Crystal record: W2CrMoN4 (P-3m1)

This crystal was derived from WMoN2 (P63/mmc; itself made from MoN by substitution) by making a 1 + 1 superlattice of Mo and Cr (0001) planes (on the ordered crystal's own axes).

Method
We optimised the atoms and lattice with plane-wave PBEsol in VASP, keeping the symmetry. For comparison we relaxed it with the machine-learned potential MACE-MPA-0.

Computing times, on virtual CPUs of a shared server
Method | k-points | One run
PBEsol (VASP) | 14×14×3 | not given
r2SCAN (Quantum ESPRESSO) | 14×14×3 | 13 min on 4 CPUs
MACE-MPA-0 | n/a | under 1 s on 1 CPU
One run is the wall time to compute the 8-atom cell from scratch, at fixed geometry with those k-points, plus any analysis of its bands, orbitals and charges, which differs between methods.

The density of states is a broadened average over interpolated bands, and can be 20% or more from the value at the Fermi level itself. The properties listed below are for a state without spin. A further run found that under PBEsol a magnetic state lies lower, so the missing moment comes from the set-up and isn't that functional's prediction.

Structure
The crystal is trigonal, P-3m1 (No. 164), with a = 2.823 Å, c = 11.031 Å. Its sites are N 2d (2/3, 1/3, 0.3831), 2d (2/3, 1/3, 0.1353); Cr 1b (0, 0, 1/2); Mo 1a (0, 0, 0); W 2c (0, 0, 0.2595).

Stability
At 0 K, MACE-MPA-0 finds no imaginary vibration in a supercell of 32 atoms.

Properties
Formation energy (eV/atom): PBEsol gives −0.581, MACE-MPA-0 gives −0.347
Volume per atom (Å³): PBEsol gives 9.51, MACE-MPA-0 gives 9.68
Bulk modulus (GPa): MACE-MPA-0 gives 409
Density of states within 0.4 eV of E_F (states/eV per atom): PBEsol gives 0.48

It has no band gap in PBEsol, and the states at the Fermi level are mainly Cr d, W d and Mo d.